Relaxed structures from a DFT study of B on Ba's site in BaTiO3 (P4mm)

They can include metastable forms and reference structures, such as a clean host or a free molecule. Learned potentials proposed many of the starting structures, and made any amorphous part.

A periodic cell (BBa11O36Ti12, charge +1), relaxed in r2SCAN:
60
Lattice="-3.972 -7.944 -4.1134 3.972 -7.944 4.1134 -7.944 3.972 4.1134" pbc="T T T"
Ti -5.847 -6.006 -2.21
O -2.046 -11.903 -1.988
O -3.974 -9.917 -1.993
O -6 -7.918 -1.986
O -1.939 -7.94 -1.99
O -3.955 -5.933 -1.975
O -1.978 -3.951 -2.005
Ba -0.035 -11.867 0.008
Ba -4.001 -7.961 -0.027
Ba -7.984 -3.982 -0.007
Ba -3.991 -3.991 -0.01
Ba -0.007 -4.009 0.015
O -1.996 -13.846 0.115
O -9.881 -6.002 0.119
O -5.967 -5.962 0.127
O -1.975 -5.981 0.121
O -5.96 -1.971 0.112
O -2.023 -2.023 0.086
O -5.965 -9.977 0.235
O -2.011 -9.911 0.151
Ti -6.017 -5.956 1.95
Ti -2.017 -5.988 1.947
Ti -10.025 -5.897 1.908
Ti -9.977 -2.077 1.9
Ti -5.989 -2.025 1.937
Ti -1.952 -1.944 1.871
Ti 1.899 -10.052 2.016
Ti -2.095 -9.954 1.99
O -4.021 -13.792 2.115
O -1.938 -11.886 2.13
Ti -6.096 -9.824 2.061
O 0.072 -9.818 2.126
O -7.939 -9.642 2.103
O -2.016 -7.94 2.15
O 0.09 -6.084 2.136
O -7.914 -5.973 2.127
O -3.938 -5.937 2.096
O -5.972 -3.954 2.082
O -1.925 -3.977 2.092
O -7.929 -1.969 2.101
O -3.961 -1.968 2.082
O -5.953 0.025 2.117
O -4 -10.024 2.152
O -5.895 -7.916 2.15
Ba -3.954 -3.914 3.885
Ba -3.97 -7.92 4.103
Ba 0.05 -7.938 4.096
Ba -7.959 -3.976 4.092
Ba -0.019 -3.96 4.077
Ba -3.955 -0.004 4.081
O -5.939 -9.885 4.218
O -5.904 -5.889 4.3
O -2.02 -5.9 4.317
O -5.932 -2.033 4.286
Ti -1.889 -6.067 6.137
Ti -5.915 -1.873 6.131
O -3.965 -5.911 6.449
O -5.242 -3.982 6.47
O -2.685 -3.993 6.477
B -3.97 -4.519 6.611

A periodic cell (BBa11O36Ti12, charge -1), relaxed in r2SCAN:
60
Lattice="-3.972 -7.944 -4.1134 3.972 -7.944 4.1134 -7.944 3.972 4.1134" pbc="T T T"
Ti -5.881 -6.018 -2.23
O -2.037 -11.886 -1.988
O -3.999 -9.941 -1.982
O -6.038 -7.929 -1.972
O -1.944 -7.939 -1.99
O -3.996 -5.936 -1.988
O -2.03 -3.986 -1.996
Ba -3.972 -7.936 -0.076
Ba -0.032 -11.915 -0.024
Ba -0.019 -7.947 -0.015
Ba -7.959 -3.987 -0.01
Ba -3.982 -3.983 -0.037
Ba -0.028 -3.978 -0.017
O -2.048 -13.867 0.088
O -2.025 -9.914 0.128
O -9.902 -6.047 0.086
O -5.969 -5.951 0.132
O -2.011 -5.969 0.118
O -5.976 -2 0.116
O -2.041 -2.016 0.072
O -5.97 -9.97 0.174
Ti -10.018 -5.934 1.9
Ti -9.973 -2.014 1.9
Ti -1.961 -1.954 1.871
Ti -1.952 -9.957 1.965
O -7.991 -9.819 2.049
Ti -5.951 -9.786 1.994
O 1.94 -7.943 2.024
Ti -1.991 -5.959 1.955
Ti -5.991 -5.92 1.971
Ti -5.97 -2.03 1.965
O -4.053 -13.842 2.105
O -2.01 -11.92 2.102
O -4.064 -10.006 2.125
O -0.064 -9.931 2.102
O -5.945 -7.934 2.098
O -2.04 -7.946 2.131
O -7.932 -5.962 2.101
O -0.05 -5.965 2.11
O -3.989 -5.941 2.122
O -5.97 -3.965 2.117
O -2.002 -3.953 2.093
O -7.936 -1.978 2.097
O -3.989 -1.986 2.096
O -5.947 -0.008 2.085
Ba 0.05 -7.953 4.045
Ba -3.968 -7.936 4.088
Ba -3.98 -3.959 4.075
Ba -0.003 -3.966 4.07
Ba -3.975 -0.008 4.093
O -5.925 -9.84 4.207
O -5.979 -5.97 4.211
O -5.977 -1.968 4.214
O -1.998 -5.902 4.274
Ti -1.954 -6.104 6.104
Ti -5.88 -5.946 6.085
Ti -5.909 -2.019 6.091
O -4.017 -6.068 6.152
O -2.341 -3.975 6.528
B -3.3 -3.976 7.458

A periodic cell (BBa25O78Ti26, charge +1), relaxed in r2SCAN:
130
Lattice="11.9159 3.972 0 0 11.9159 -4.1134 3.972 0 12.3402" pbc="T T T"
Ti 5.932 9.925 -2.154
Ti 1.921 9.991 -2.209
Ti 9.91 9.996 -2.156
Ti 9.967 13.967 -2.217
O 0.02 5.927 -2.001
O 1.989 7.925 -1.999
O 6.014 7.919 -1.999
O 4.007 9.914 -1.997
O 7.968 9.945 -2.006
O 2.022 11.917 -1.999
O 5.962 11.915 -2.012
O 9.958 11.897 -2.004
O 7.954 13.9 -2.004
O 11.925 13.873 -1.995
Ba 3.977 11.914 -0.056
Ba 3.983 3.985 -0.003
Ba 7.98 3.97 0.001
Ba 3.976 7.942 -0.03
Ba 7.948 7.946 -0.022
Ba 11.914 7.976 0.008
Ba 7.964 11.929 -0.039
Ba 11.916 11.915 -0.016
O 2.009 2.033 0.087
O 5.968 1.986 0.106
O 1.994 5.972 0.121
O 5.974 5.96 0.119
O 9.923 6.003 0.094
O 1.982 9.933 0.115
O 5.975 9.928 0.106
O 9.931 9.939 0.119
O 9.945 13.916 0.138
Ti 1.934 1.942 1.891
Ti 5.96 1.982 1.948
Ti 10.002 5.912 1.888
Ti 1.981 9.899 1.937
Ti 5.973 9.908 1.933
Ti 2.006 5.93 1.962
Ti 5.998 5.946 1.957
Ti 9.94 9.913 1.96
Ti 9.939 13.893 1.964
O 3.98 1.991 2.091
O 1.979 3.998 2.102
O 5.973 3.984 2.103
O 9.911 3.978 2.116
O 3.971 5.975 2.119
O 7.945 5.966 2.103
O 11.922 5.996 2.132
O 1.994 7.98 2.128
O 5.962 7.968 2.124
O 9.942 7.967 2.107
O 3.984 9.946 2.089
O 7.939 9.938 2.12
O 11.913 9.961 2.121
O 5.979 11.943 2.077
O 9.919 11.943 2.123
O 11.925 13.915 2.125
Ba 3.977 11.962 3.888
Ba 3.97 3.956 4.054
Ba 7.965 3.971 4.078
Ba 11.913 3.975 4.066
Ba 3.981 7.944 4.073
Ba 7.981 7.928 4.066
Ba 11.916 7.945 4.085
Ba 7.952 11.925 4.063
Ba 11.909 11.92 4.074
O 1.979 1.996 4.226
O 5.969 2 4.213
O 5.968 5.96 4.235
O 13.905 9.937 4.241
O 9.94 5.963 4.256
O 9.928 9.946 4.253
O 5.927 9.992 4.304
O 9.922 13.904 4.259
O 13.953 13.964 4.303
Ti 5.978 1.963 6.038
Ti 13.886 5.927 6.044
Ti 5.983 5.891 6.068
Ti 9.937 5.944 6.082
Ti 6.064 9.807 6.127
Ti 10.006 9.934 6.095
Ti 13.944 9.866 6.077
Ti 13.811 13.781 6.128
Ti 9.826 13.89 6.103
O 3.98 2.015 6.193
O 7.936 2.019 6.223
O 5.957 3.992 6.227
O 9.94 3.996 6.243
O 13.89 4 6.197
O 3.974 5.987 6.217
O 7.937 5.97 6.234
O 11.924 5.992 6.232
O 5.964 7.97 6.221
O 9.901 7.98 6.239
O 13.91 7.968 6.231
O 11.917 9.937 6.229
O 7.901 10.053 6.239
O 9.982 11.933 6.246
O 13.912 11.938 6.224
O 11.985 14.007 6.238
O 3.984 9.96 6.436
O 5.257 11.881 6.47
B 3.981 11.352 6.601
Ba 3.972 3.989 8.18
Ba 7.933 3.963 8.219
Ba 11.904 3.97 8.194
Ba 3.979 7.941 8.242
Ba 7.979 7.922 8.239
Ba 11.925 7.933 8.223
Ba 7.91 11.919 8.238
Ba 11.898 11.905 8.238
O 5.965 5.963 8.345
O 6.024 9.876 8.338
O 9.93 9.926 8.341
O 13.912 9.935 8.336
O 13.859 13.853 8.331
O 5.955 1.931 8.418
O 9.952 5.945 8.364
O 13.922 5.9 8.403
Ti 9.93 5.932 10.206
Ti 5.948 6.019 10.192
Ti 13.957 6.067 10.244
Ti 5.828 2.104 10.257
O 3.98 2.254 10.303
O 6.026 3.969 10.349
O 7.974 5.969 10.34
O 13.855 7.933 10.336
O 7.929 1.876 10.359
O 9.895 3.951 10.359
O 11.991 5.824 10.361
O 14.621 3.938 10.576

A periodic cell (BBa11O36Ti12, charge +1), relaxed in HSE06:
60
Lattice="-3.972 -7.944 -4.1134 3.972 -7.944 4.1134 -7.944 3.972 4.1134" pbc="T T T"
Ti -5.837 -6.015 -2.221
O -2.054 -11.904 -1.985
O -3.972 -9.911 -1.986
O -6.009 -7.907 -1.979
O -1.93 -7.935 -1.99
O -3.952 -5.935 -1.969
O -1.976 -3.947 -2.007
Ba -0.054 -11.854 0.008
Ba -4.007 -7.963 -0.022
Ba -0.023 -7.945 -0.021
Ba -7.98 -3.989 -0.019
Ba -3.988 -3.996 -0.019
Ba -0.017 -4.014 0.004
O -1.999 -13.839 0.146
O -9.876 -6.007 0.146
O -1.964 -5.984 0.149
O -5.955 -1.975 0.131
O -2.026 -2.028 0.107
O -2.016 -9.911 0.179
O -5.967 -5.964 0.161
O -5.969 -9.968 0.272
Ti -6.038 -5.959 1.947
Ti -2.038 -6.003 1.938
Ti -10.051 -5.889 1.891
Ti -9.981 -2.083 1.879
Ti -6.001 -2.036 1.914
Ti -1.967 -1.952 1.852
Ti 1.902 -10.061 1.992
Ti -2.119 -9.968 1.98
Ti -6.134 -9.807 2.05
O -4.043 -13.784 2.125
O -1.924 -11.877 2.142
O 0.102 -9.81 2.131
O -7.936 -9.608 2.114
O 0.117 -6.088 2.149
O -7.896 -5.966 2.137
O -3.919 -5.931 2.099
O -1.914 -3.968 2.093
O -5.964 -3.948 2.084
O -7.914 -1.975 2.101
O -3.953 -1.97 2.085
O -5.952 0.027 2.115
O -3.976 -10.022 2.168
O -5.889 -7.913 2.16
O -2.013 -7.934 2.16
Ba -3.949 -3.915 3.865
Ba -3.974 -7.926 4.083
Ba 0.047 -7.943 4.087
Ba -0.024 -3.962 4.064
Ba -3.963 -0.004 4.062
O -5.931 -9.888 4.236
O -5.901 -5.897 4.309
O -2.014 -5.911 4.325
O -5.927 -2.022 4.314
Ti -1.885 -6.084 6.109
Ti -5.929 -1.854 6.111
O -3.958 -5.92 6.443
O -5.228 -3.993 6.436
O -2.693 -3.997 6.445
B -3.966 -4.531 6.573

A periodic cell (BBa11O36Ti12, net moment 1 μB), relaxed in HSE06:
60
Lattice="-3.972 -7.944 -4.1134 3.972 -7.944 4.1134 -7.944 3.972 4.1134" pbc="T T T"
Ti -5.833 -6.015 -2.224
O -3.894 -9.919 -1.986
O -6.017 -7.829 -1.975
O -3.938 -5.92 -1.97
O -1.978 -3.949 -2.017
Ba -3.993 -7.95 -0.053
Ba -0.034 -11.863 -0.005
Ba -7.977 -3.981 -0.03
Ba -3.982 -3.99 -0.025
Ba -0.031 -4.006 0.006
O -1.999 -13.83 0.124
O -9.862 -6.015 0.129
O -5.967 -5.952 0.146
O -1.967 -6.004 0.136
O -5.979 -1.978 0.112
O -2.052 -2.048 0.063
O -5.973 -9.97 0.202
O -2.005 -9.912 0.155
Ti -2.018 -5.979 1.93
Ti -10.04 -5.895 1.893
Ti -6.016 -5.946 1.935
Ti -9.958 -2.087 1.866
Ti -5.971 -2.027 1.902
Ti -1.958 -1.948 1.877
Ti 1.894 -10.066 2.032
Ti -2.116 -9.953 1.965
Ti -6.111 -9.803 2.012
O -4.044 -13.761 2.111
O -1.914 -11.856 2.136
O -3.996 -10.041 2.129
O 0.086 -9.809 2.117
O -7.918 -9.621 2.088
O -5.874 -7.933 2.125
O 0.118 -6.123 2.148
O -7.875 -5.99 2.137
O -3.941 -5.954 2.089
O -1.902 -4.082 2.101
O -9.858 -3.959 2.108
O -5.991 -3.964 2.075
O 1.929 -3.981 2.114
O -7.956 -1.96 2.106
O -4.079 -1.963 2.091
O -5.98 0.035 2.116
O -2.027 -7.968 2.156
Ba -3.962 -3.933 3.842
Ba 0.05 -7.956 4.091
Ba -3.976 -7.927 4.073
Ba -7.957 -3.982 4.081
Ba -0.011 -3.973 4.062
Ba -3.966 0.008 4.063
O -5.927 -9.885 4.211
O -5.889 -5.895 4.326
O -2.024 -5.919 4.325
O -5.935 -2.037 4.316
Ti -1.888 -6.077 6.114
Ti -5.923 -1.868 6.117
O -3.955 -5.914 6.445
O -5.218 -3.979 6.437
O -2.688 -3.995 6.429
B -3.962 -4.526 6.568

A periodic cell (BBa11O36Ti12, charge -1), relaxed in HSE06:
60
Lattice="-3.972 -7.944 -4.1134 3.972 -7.944 4.1134 -7.944 3.972 4.1134" pbc="T T T"
Ti -5.871 -6.024 -2.244
O -2.043 -11.874 -1.979
O -4.001 -9.938 -1.979
O -6.043 -7.923 -1.965
O -1.943 -7.937 -1.992
O -8.041 -5.898 -1.994
O -4 -5.936 -1.984
O -2.036 -3.992 -1.985
Ba -3.958 -7.935 -0.09
Ba -3.967 -3.983 -0.054
Ba -0.04 -11.909 -0.04
Ba -7.963 -3.991 -0.022
Ba -0.037 -3.987 -0.03
O -2.055 -13.868 0.119
O -9.903 -6.064 0.114
O -2.014 -5.974 0.148
O -5.978 -2.01 0.138
O -2.047 -2.012 0.103
O -5.968 -9.968 0.203
O -2.03 -9.913 0.158
O -5.966 -5.946 0.158
Ti -1.988 -5.963 1.941
Ti -10.026 -5.942 1.881
Ti -5.992 -5.913 1.95
Ti -9.973 -2.013 1.882
Ti -5.97 -2.037 1.936
Ti -1.961 -1.951 1.857
Ti -1.944 -9.962 1.952
O -8.003 -9.803 2.045
Ti -5.943 -9.767 1.982
O 1.939 -7.94 2.013
O -2.014 -11.916 2.111
O -4.076 -10.005 2.142
O -0.078 -9.931 2.11
O -5.944 -7.934 2.1
O -2.044 -7.945 2.143
O -7.917 -5.958 2.107
O -0.06 -5.965 2.115
O -3.991 -5.938 2.134
O -5.969 -3.962 2.126
O -2 -3.949 2.097
O -7.93 -1.98 2.101
O -3.994 -1.986 2.106
O -5.949 -0.007 2.082
Ba 0.057 -7.953 4.017
Ba -3.971 -3.957 4.046
Ba 0.008 -3.968 4.05
Ba -3.967 -7.934 4.073
Ba -7.968 -3.976 4.084
Ba -3.975 -0.01 4.082
O -5.927 -9.83 4.234
O -5.982 -5.976 4.244
O -5.981 -1.959 4.241
O -1.998 -5.901 4.295
O -4.027 -6.082 6.147
Ti -1.946 -6.124 6.082
Ti -5.862 -5.949 6.06
Ti -5.895 -2.023 6.062
O -2.332 -3.977 6.518
B -3.286 -3.978 7.431

A periodic cell (BBa11O36Ti12, charge +1), relaxed in DD-RSH-CAM:
60
Lattice="-3.972 -7.944 -4.1134 3.972 -7.944 4.1134 -7.944 3.972 4.1134" pbc="T T T"
Ti -5.834 -6.012 -2.227
O -2.052 -11.893 -1.984
O -3.975 -9.913 -1.994
O -6.003 -7.908 -1.991
O -1.938 -7.935 -1.999
O -3.952 -5.936 -1.978
O -1.974 -3.953 -2.008
Ba -0.059 -11.84 0.01
Ba -4.008 -7.966 -0.022
Ba -0.022 -7.944 -0.023
Ba -7.976 -3.993 -0.023
Ba -3.988 -3.999 -0.023
Ba -0.017 -4.024 0.001
O -2.002 -13.833 0.149
O -9.878 -6.011 0.146
O -5.954 -1.977 0.133
O -2.023 -2.034 0.102
O -2.02 -9.907 0.198
O -5.963 -5.966 0.171
O -1.966 -5.989 0.16
O -5.971 -9.964 0.302
Ti -1.963 -1.948 1.837
Ti -6.038 -5.956 1.946
Ti -2.038 -6.003 1.937
Ti -10.053 -5.888 1.881
Ti -9.983 -2.085 1.871
Ti -6 -2.035 1.906
Ti 1.907 -10.068 1.996
Ti -2.12 -9.964 1.987
O -4.05 -13.797 2.127
O -1.931 -11.879 2.141
Ti -6.142 -9.796 2.066
O 0.111 -9.819 2.134
O -7.944 -9.604 2.127
O 0.119 -6.077 2.149
O -7.894 -5.956 2.133
O -3.918 -5.933 2.102
O -1.919 -3.968 2.089
O -5.959 -3.946 2.083
O -7.91 -1.984 2.094
O -3.948 -1.97 2.077
O -5.954 0.02 2.113
O -3.971 -10.01 2.176
O -5.901 -7.908 2.165
O -2.008 -7.932 2.161
Ba -3.945 -3.908 3.862
Ba -3.975 -7.924 4.08
Ba 0.048 -7.94 4.078
Ba -0.029 -3.958 4.063
Ba -3.955 -0.008 4.059
O -5.93 -9.889 4.235
O -5.904 -5.904 4.321
O -2.013 -5.918 4.338
O -5.924 -2.015 4.331
Ti -1.889 -6.093 6.112
Ti -5.922 -1.839 6.118
O -3.957 -5.919 6.436
O -5.223 -4.006 6.425
O -2.701 -4.005 6.435
B -3.967 -4.537 6.562

A periodic cell (BBa11O36Ti12, net moment 1 μB), relaxed in DD-RSH-CAM:
60
Lattice="-3.972 -7.944 -4.1134 3.972 -7.944 4.1134 -7.944 3.972 4.1134" pbc="T T T"
Ti -5.82 -6.003 -2.233
O -2.033 -11.92 -1.996
O -3.876 -9.924 -1.985
O -6.021 -7.806 -1.979
O -3.937 -5.919 -1.984
O -1.977 -3.957 -2.018
Ba -3.994 -7.952 -0.055
Ba -0.034 -11.847 -0.002
Ba -7.972 -3.988 -0.038
Ba -3.983 -3.995 -0.031
Ba -0.029 -4.015 0.008
O -2.057 -2.062 0.042
O -1.994 -13.821 0.123
O -9.859 -6.017 0.127
O -5.986 -1.982 0.115
O -5.978 -9.965 0.221
O -2.003 -9.907 0.177
O -1.97 -6.014 0.151
O -5.963 -5.949 0.161
Ti -2.025 -5.985 1.933
Ti -10.034 -5.891 1.883
Ti -6.017 -5.944 1.936
Ti -9.947 -2.085 1.857
Ti -5.971 -2.026 1.895
Ti -1.956 -1.948 1.864
Ti 1.894 -10.075 2.048
Ti -2.118 -9.947 1.973
Ti -6.117 -9.791 2.02
O -4.063 -13.767 2.109
O -1.924 -11.858 2.138
O -3.993 -10.03 2.132
O 0.091 -9.82 2.121
O -7.917 -9.616 2.093
O -5.885 -7.928 2.128
O -7.871 -5.98 2.136
O -3.939 -5.954 2.092
O -1.902 -4.103 2.101
O -9.859 -3.96 2.097
O -5.989 -3.962 2.076
O -7.961 -1.969 2.099
O -4.099 -1.963 2.084
O -5.99 0.029 2.113
O -2.021 -7.97 2.163
O 0.128 -6.117 2.152
Ba -3.963 -3.926 3.838
Ba 0.053 -7.956 4.09
Ba -3.981 -7.921 4.071
Ba -7.956 -3.978 4.085
Ba -0.01 -3.972 4.058
Ba -3.966 0.009 4.054
O -5.923 -9.887 4.21
O -5.891 -5.896 4.344
O -2.028 -5.928 4.334
O -5.933 -2.034 4.334
Ti -1.897 -6.085 6.112
Ti -5.912 -1.856 6.123
O -3.955 -5.91 6.44
O -5.21 -3.985 6.428
O -2.695 -4.002 6.414
B -3.961 -4.529 6.555

A periodic cell (BBa11O36Ti12, charge -1), relaxed in DD-RSH-CAM:
60
Lattice="-3.972 -7.944 -4.1134 3.972 -7.944 4.1134 -7.944 3.972 4.1134" pbc="T T T"
Ti -5.868 -6.023 -2.247
O -2.042 -11.868 -1.978
O -3.999 -9.944 -1.984
O -6.041 -7.921 -1.976
O -1.939 -7.935 -1.988
O -4.003 -5.932 -1.992
O -2.032 -3.994 -1.989
Ba -3.958 -7.936 -0.087
Ba -3.968 -3.983 -0.059
Ba -0.038 -11.896 -0.038
Ba -7.955 -3.995 -0.026
Ba -0.038 -4 -0.026
O -2.059 -13.861 0.122
O -9.897 -6.073 0.113
O -5.979 -2.009 0.145
O -2.055 -2.022 0.101
O -5.973 -9.96 0.226
O -2.031 -9.91 0.175
O -2.015 -5.975 0.16
O -5.96 -5.946 0.172
Ti -1.961 -1.954 1.849
Ti -1.985 -5.964 1.945
Ti -10.029 -5.944 1.871
Ti -9.972 -2.015 1.871
Ti -5.969 -2.037 1.93
Ti -1.946 -9.963 1.961
O -8.012 -9.793 2.04
Ti -5.944 -9.753 1.993
O 1.932 -7.939 2.005
Ti -5.986 -5.912 1.951
O -2.014 -11.913 2.107
O -0.092 -9.928 2.111
O -5.952 -7.929 2.11
O -2.041 -7.942 2.145
O -7.903 -5.952 2.107
O -0.065 -5.964 2.119
O -3.988 -5.936 2.136
O -5.962 -3.96 2.121
O -1.997 -3.946 2.09
O -7.927 -1.984 2.099
O -3.996 -1.981 2.098
O -5.961 -0.014 2.084
O -4.089 2.031 2.121
O -4.089 -9.995 2.151
Ba 0.056 -7.952 4.012
Ba -3.958 -3.954 4.038
Ba 0.002 -3.968 4.049
Ba -3.969 -7.934 4.07
Ba -7.96 -3.974 4.085
Ba -3.974 -0.012 4.08
O -5.921 -9.823 4.233
O -5.978 -1.962 4.248
O -5.979 -5.974 4.251
O -2.007 -5.91 4.309
O -4.037 -6.093 6.139
Ti -1.951 -6.138 6.086
Ti -5.856 -5.944 6.056
Ti -5.889 -2.031 6.056
O -2.324 -3.98 6.508
B -3.267 -3.981 7.413
